Tetragonal Gd5Cu2Hg from first principles

The starting structure is that of Ca5Cu2Cd (I4/mcm), with Ca replaced by Gd, and Cd replaced by Hg.

Method
VASP relaxed the atoms and the lattice in PBE+U, with PBE PAW potentials (Cu, Gd, Hg), a 520 eV cutoff, Gaussian smearing of 0.1 eV, U = 6 eV on Gd f and 5×5×5 k-points along the computed cell's own vectors. The spins are collinear and spin–orbit coupling is left out, so no moment has an orbital part. An atom's moment is the part within a sphere round it, so the atoms' moments needn't add up to the cell's. In a test, a search of spin orders like the one below ended with antiparallel spins for three in four known antiferromagnets, and with parallel ones for seven in eight ferromagnets.

Computing times, on virtual CPUs of a shared server
Method | k-points | Work | Runs | Total CPU time
PBE+U (VASP) | 5×5×5 | 1 cell of 16 atoms, relaxed | 6 | 98 h
A total includes any relaxation, mostly from another method's geometry, and further runs for band edges, spin states, other properties or references, whose cells and meshes can differ.

The PBE+U formation energy is against the pure elements, each relaxed by the same method, and has no fitted corrections. In a test on known compounds, such values lay typically 0.05 eV per atom from measured enthalpies, and over 0.18 in one case of ten. It doesn't show whether the crystal is stable against other compounds.

Results
Net spin moment of the 16-atom cell: PBE+U gives 78.83 μB
Formation energy: PBE+U gives −0.203 eV/atom
Volume: PBE+U gives 26.31 Å³ per atom

In PBE+U the state given has parallel spins, and no gap or one of under 0.1 eV. Its spins started with sizes of 7 μB on Gd. The crystal was first relaxed from a start with parallel spins, and two other patterns of signs were then tried at that geometry. The first state is the one given. The nearest other had antiparallel spins that don't cancel, with a net moment of 63.08 μB for this cell, and lay 14 meV per atom of Gd above it. An order that wasn't tried may lie lower. The relaxation kept the symmetry of the atoms and their starting spins. Any distortions of under 0.02 Å were then averaged out.

Structure
The crystal is tetragonal, I4/mcm (No. 140), with a = 8.019 Å, c = 13.093 Å. These and the sites are of the conventional cell, and the computed one has 16 atoms.

Element | Site | Position | Spin moment in PBE+U (μB)
Cu | 8h | 0.3743, 0.1257, 0 | 0.04
Gd | 16l | 0.1597, 0.3403, 0.1419 | 7.12
Gd | 4c | 0, 0, 0 | 7.09
Hg | 4a | 0, 0, 1/4 | 0.05